Relaxed structures: KAgSe

In KAgSe, every K atom was replaced by Rb, Cs or Tl. Each began in the structure of KAgSe, and the atoms and the lattice relaxed within its symmetry.

KAgSe (P4/nmm), relaxed in HSE06 (VASP):
{"group": "P4/nmm", "origin": 2, "cell": {"a": 4.543, "c": 7.695}, "sites": [["Ag", "2a", 0.25, 0.75, 0], ["K", "2c", 0.25, 0.25, 0.6614], ["Se", "2c", 0.25, 0.25, 0.2145]]}

KAgSe (P4/nmm), relaxed in SG4 (VASP):
{"group": "P4/nmm", "origin": 2, "cell": {"a": 4.441, "c": 7.674}, "sites": [["Ag", "2a", 0.25, 0.75, 0], ["K", "2c", 0.25, 0.25, 0.6631], ["Se", "2c", 0.25, 0.25, 0.2132]]}

KAgSe (P4/nmm), relaxed in LDA (GPAW):
{"group": "P4/nmm", "origin": 2, "cell": {"a": 4.357, "c": 7.503}, "sites": [["Ag", "2a", 0.25, 0.75, 0], ["K", "2c", 0.25, 0.25, 0.6603], ["Se", "2c", 0.25, 0.25, 0.218]]}

KAgSe (P4/nmm), relaxed in r2SCAN+SOC (VASP):
{"group": "P4/nmm", "origin": 2, "cell": {"a": 4.508, "c": 7.695}, "sites": [["Ag", "2a", 0.25, 0.75, 0], ["K", "2c", 0.25, 0.25, 0.6617], ["Se", "2c", 0.25, 0.25, 0.217]]}

KAgSe (P4/nmm), relaxed in r2SCANh (VASP):
{"group": "P4/nmm", "origin": 2, "cell": {"a": 4.512, "c": 7.673}, "sites": [["Ag", "2a", 0.25, 0.75, 0], ["K", "2c", 0.25, 0.25, 0.6614], ["Se", "2c", 0.25, 0.25, 0.2166]]}

RbAgSe (P4/nmm), relaxed in PBEsol (VASP):
{"group": "P4/nmm", "origin": 2, "cell": {"a": 4.546, "c": 7.862}, "sites": [["Ag", "2a", 0.25, 0.75, 0], ["Rb", "2c", 0.25, 0.25, 0.6617], ["Se", "2c", 0.25, 0.25, 0.1995]]}

RbAgSe (P4/nmm), relaxed in r2SCAN (VASP):
{"group": "P4/nmm", "origin": 2, "cell": {"a": 4.635, "c": 7.902}, "sites": [["Ag", "2a", 0.25, 0.75, 0], ["Rb", "2c", 0.25, 0.25, 0.6616], ["Se", "2c", 0.25, 0.25, 0.2012]]}

RbAgSe (P4/nmm), relaxed in SG4 (VASP):
{"group": "P4/nmm", "origin": 2, "cell": {"a": 4.543, "c": 7.905}, "sites": [["Ag", "2a", 0.25, 0.75, 0], ["Rb", "2c", 0.25, 0.25, 0.6634], ["Se", "2c", 0.25, 0.25, 0.1984]]}

RbAgSe (P4/nmm), relaxed in LDA (GPAW):
{"group": "P4/nmm", "origin": 2, "cell": {"a": 4.463, "c": 7.726}, "sites": [["Ag", "2a", 0.25, 0.75, 0], ["Rb", "2c", 0.25, 0.25, 0.6585], ["Se", "2c", 0.25, 0.25, 0.2022]]}

RbAgSe (P4/nmm), relaxed in r2SCAN+SOC (VASP):
{"group": "P4/nmm", "origin": 2, "cell": {"a": 4.634, "c": 7.903}, "sites": [["Ag", "2a", 0.25, 0.75, 0], ["Rb", "2c", 0.25, 0.25, 0.6617], ["Se", "2c", 0.25, 0.25, 0.2012]]}

RbAgSe (P4/nmm), relaxed in r2SCANh (VASP):
{"group": "P4/nmm", "origin": 2, "cell": {"a": 4.635, "c": 7.879}, "sites": [["Ag", "2a", 0.25, 0.75, 0], ["Rb", "2c", 0.25, 0.25, 0.6613], ["Se", "2c", 0.25, 0.25, 0.2012]]}

CsAgSe (P4/nmm), relaxed in PBEsol (VASP):
{"group": "P4/nmm", "origin": 2, "cell": {"a": 4.62, "c": 8.228}, "sites": [["Ag", "2a", 0.25, 0.75, 0], ["Cs", "2c", 0.25, 0.25, 0.6609], ["Se", "2c", 0.25, 0.25, 0.1829]]}

CsAgSe (P4/nmm), relaxed in r2SCAN (VASP):
{"group": "P4/nmm", "origin": 2, "cell": {"a": 4.736, "c": 8.263}, "sites": [["Ag", "2a", 0.25, 0.75, 0], ["Cs", "2c", 0.25, 0.25, 0.6605], ["Se", "2c", 0.25, 0.25, 0.183]]}

CsAgSe (P4/nmm), relaxed in SG4 (VASP):
{"group": "P4/nmm", "origin": 2, "cell": {"a": 4.614, "c": 8.283}, "sites": [["Ag", "2a", 0.25, 0.75, 0], ["Cs", "2c", 0.25, 0.25, 0.6636], ["Se", "2c", 0.25, 0.25, 0.1818]]}

CsAgSe (P4/nmm), relaxed in LDA (GPAW):
{"group": "P4/nmm", "origin": 2, "cell": {"a": 4.533, "c": 8.087}, "sites": [["Ag", "2a", 0.25, 0.75, 0], ["Cs", "2c", 0.25, 0.25, 0.6552], ["Se", "2c", 0.25, 0.25, 0.1856]]}

CsAgSe (P4/nmm), relaxed in r2SCAN+SOC (VASP):
{"group": "P4/nmm", "origin": 2, "cell": {"a": 4.735, "c": 8.263}, "sites": [["Ag", "2a", 0.25, 0.75, 0], ["Cs", "2c", 0.25, 0.25, 0.6605], ["Se", "2c", 0.25, 0.25, 0.183]]}

CsAgSe (P4/nmm), relaxed in r2SCANh (VASP):
{"group": "P4/nmm", "origin": 2, "cell": {"a": 4.736, "c": 8.238}, "sites": [["Ag", "2a", 0.25, 0.75, 0], ["Cs", "2c", 0.25, 0.25, 0.6601], ["Se", "2c", 0.25, 0.25, 0.1833]]}

TlAgSe (P4/nmm), relaxed in PBEsol (VASP):
{"group": "P4/nmm", "origin": 2, "cell": {"a": 4.283, "c": 7.959}, "sites": [["Ag", "2a", 0.25, 0.75, 0], ["Se", "2c", 0.25, 0.25, 0.2149], ["Tl", "2c", 0.25, 0.25, 0.6549]]}

TlAgSe (P4/nmm), relaxed in SG4 (VASP):
{"group": "P4/nmm", "origin": 2, "cell": {"a": 4.278, "c": 7.938}, "sites": [["Ag", "2a", 0.25, 0.75, 0], ["Se", "2c", 0.25, 0.25, 0.2151], ["Tl", "2c", 0.25, 0.25, 0.6556]]}

TlAgSe (P4/nmm), relaxed in LDA (GPAW):
{"group": "P4/nmm", "origin": 2, "cell": {"a": 4.181, "c": 7.937}, "sites": [["Ag", "2a", 0.25, 0.75, 0], ["Se", "2c", 0.25, 0.25, 0.2181], ["Tl", "2c", 0.25, 0.25, 0.649]]}

TlAgSe (P4/nmm), relaxed in r2SCAN+SOC (VASP):
{"group": "P4/nmm", "origin": 2, "cell": {"a": 4.325, "c": 8.255}, "sites": [["Ag", "2a", 0.25, 0.75, 0], ["Se", "2c", 0.25, 0.25, 0.2116], ["Tl", "2c", 0.25, 0.25, 0.6549]]}

TlAgSe (P4/nmm), relaxed in r2SCANh (VASP):
{"group": "P4/nmm", "origin": 2, "cell": {"a": 4.336, "c": 8.256}, "sites": [["Ag", "2a", 0.25, 0.75, 0], ["Se", "2c", 0.25, 0.25, 0.2102], ["Tl", "2c", 0.25, 0.25, 0.6563]]}

TlAgSe (P4/nmm), held on the lattice of KAgSe, relaxed in HSE06 (VASP):
{"group": "P4/nmm", "origin": 2, "cell": {"a": 4.542, "c": 7.696}, "sites": [["Ag", "2a", 0.25, 0.75, 0], ["Se", "2c", 0.25, 0.25, 0.2099], ["Tl", "2c", 0.25, 0.25, 0.6647]]}

TlAgSe (P4/nmm), held on the lattice of KAgSe, relaxed in PBEsol (VASP):
{"group": "P4/nmm", "origin": 2, "cell": {"a": 4.442, "c": 7.642}, "sites": [["Ag", "2a", 0.25, 0.75, 0], ["Se", "2c", 0.25, 0.25, 0.2121], ["Tl", "2c", 0.25, 0.25, 0.6656]]}

TlAgSe (P4/nmm), held on the lattice of KAgSe, relaxed in r2SCAN (VASP):
{"group": "P4/nmm", "origin": 2, "cell": {"a": 4.508, "c": 7.696}, "sites": [["Ag", "2a", 0.25, 0.75, 0], ["Se", "2c", 0.25, 0.25, 0.2117], ["Tl", "2c", 0.25, 0.25, 0.662]]}

TlAgSe (P4/nmm), held on the lattice of KAgSe, relaxed in SG4 (VASP):
{"group": "P4/nmm", "origin": 2, "cell": {"a": 4.441, "c": 7.674}, "sites": [["Ag", "2a", 0.25, 0.75, 0], ["Se", "2c", 0.25, 0.25, 0.2111], ["Tl", "2c", 0.25, 0.25, 0.6677]]}

TlAgSe (P4/nmm), held on the lattice of KAgSe, relaxed in LDA (GPAW):
{"group": "P4/nmm", "origin": 2, "cell": {"a": 4.357, "c": 7.503}, "sites": [["Ag", "2a", 0.25, 0.75, 0], ["Se", "2c", 0.25, 0.25, 0.2164], ["Tl", "2c", 0.25, 0.25, 0.6621]]}

TlAgSe (P4/nmm), held on the lattice of KAgSe, relaxed in r2SCAN+SOC (VASP):
{"group": "P4/nmm", "origin": 2, "cell": {"a": 4.508, "c": 7.695}, "sites": [["Ag", "2a", 0.25, 0.75, 0], ["Se", "2c", 0.25, 0.25, 0.2119], ["Tl", "2c", 0.25, 0.25, 0.6621]]}

TlAgSe (P4/nmm), held on the lattice of KAgSe, relaxed in r2SCANh (VASP):
{"group": "P4/nmm", "origin": 2, "cell": {"a": 4.512, "c": 7.673}, "sites": [["Ag", "2a", 0.25, 0.75, 0], ["Se", "2c", 0.25, 0.25, 0.2113], ["Tl", "2c", 0.25, 0.25, 0.6616]]}
